Relaxed structures: Ba2ZrTiO6

In Ba2ZrTiO6, a fraction x of the Ba atoms was replaced by Sr. Every composition used one cell of 10 atoms with 2 of these sites, and the atoms and the lattice relaxed.

BaSrZrTiO6 (Pmmm), unstable to distortion according to a learned potential, relaxed in PBE (Quantum ESPRESSO):
{"group": "Pmmm", "cell": {"a": 4.116, "b": 5.771, "c": 5.777}, "sites": [["Ba", "1g", 0, 0.5, 0.5], ["O", "1c", 0, 0, 0.5], ["O", "1e", 0, 0.5, 0], ["O", "4v", 0.5, 0.2545, 0.239], ["Sr", "1a", 0, 0, 0], ["Ti", "1f", 0.5, 0.5, 0], ["Zr", "1d", 0.5, 0, 0.5]]}
